Relaxed structures: Zn2TiSnO6

In Zn2TiSnO6, a fraction x of the Zn atoms was replaced by Mg. Every composition used one cell of 10 atoms with 2 of these sites, and the atoms and the lattice relaxed.

Zn2TiSnO6 (R3), relaxed in r2SCAN:
{"group": "R3", "cell": {"a": 5.192, "c": 13.976}, "sites": [["O", "9b", 0.0097, 0.6429, 0.9212], ["O", "9b", 0.0392, 0.3693, 0.4148], ["Sn", "3a", 0, 0, 0.3528], ["Ti", "3a", 0, 0, 0.6463], ["Zn", "3a", 0, 0, 0.1338], ["Zn", "3a", 0, 0, 0.8591]]}

Zn2TiSnO6 (R3), relaxed in r2SCAN+D3(BJ):
{"group": "R3", "cell": {"a": 5.179, "c": 13.908}, "sites": [["O", "9b", 0.0102, 0.6431, 0.9208], ["O", "9b", 0.039, 0.3698, 0.4148], ["Sn", "3a", 0, 0, 0.3531], ["Ti", "3a", 0, 0, 0.6463], ["Zn", "3a", 0, 0, 0.1345], ["Zn", "3a", 0, 0, 0.8593]]}

MgZnTiSnO6 (R3), relaxed in PBEsol:
{"group": "R3", "cell": {"a": 5.183, "c": 13.993}, "sites": [["Mg", "3a", 0, 0, 0.1449], ["O", "9b", 0.0035, 0.2951, 0.2506], ["O", "9b", 0.032, 0.6898, 0.4115], ["Sn", "3a", 0, 0, 0.6467], ["Ti", "3a", 0, 0, 0.355], ["Zn", "3a", 0, 0, 0.8671]]}

MgZnTiSnO6 (R3), relaxed in r2SCAN+D3(BJ):
{"group": "R3", "cell": {"a": 5.166, "c": 13.943}, "sites": [["Mg", "3a", 0, 0, 0.8546], ["O", "9b", 0.0099, 0.6457, 0.9218], ["O", "9b", 0.0414, 0.3699, 0.4161], ["Sn", "3a", 0, 0, 0.3529], ["Ti", "3a", 0, 0, 0.6452], ["Zn", "3a", 0, 0, 0.1335]]}

Mg2TiSnO6 (R3), relaxed in r2SCAN (doubtful: two programs disagree under PBEsol):
{"group": "R3", "cell": {"a": 5.165, "c": 13.983}, "sites": [["Mg", "3a", 0, 0, 0.1433], ["Mg", "3a", 0, 0, 0.8538], ["O", "9b", 0.0007, 0.2955, 0.7479], ["O", "9b", 0.0125, 0.6416, 0.9195], ["Sn", "3a", 0, 0, 0.3553], ["Ti", "3a", 0, 0, 0.6454]]}

Mg2TiSnO6 (R3), relaxed in r2SCAN+D3(BJ):
{"group": "R3", "cell": {"a": 5.149, "c": 13.917}, "sites": [["Mg", "3a", 0, 0, 0.146], ["Mg", "3a", 0, 0, 0.8565], ["O", "9b", 0.0373, 0.6911, 0.4141], ["O", "9b", 0.0389, 0.3708, 0.9186], ["Sn", "3a", 0, 0, 0.6444], ["Ti", "3a", 0, 0, 0.3547]]}
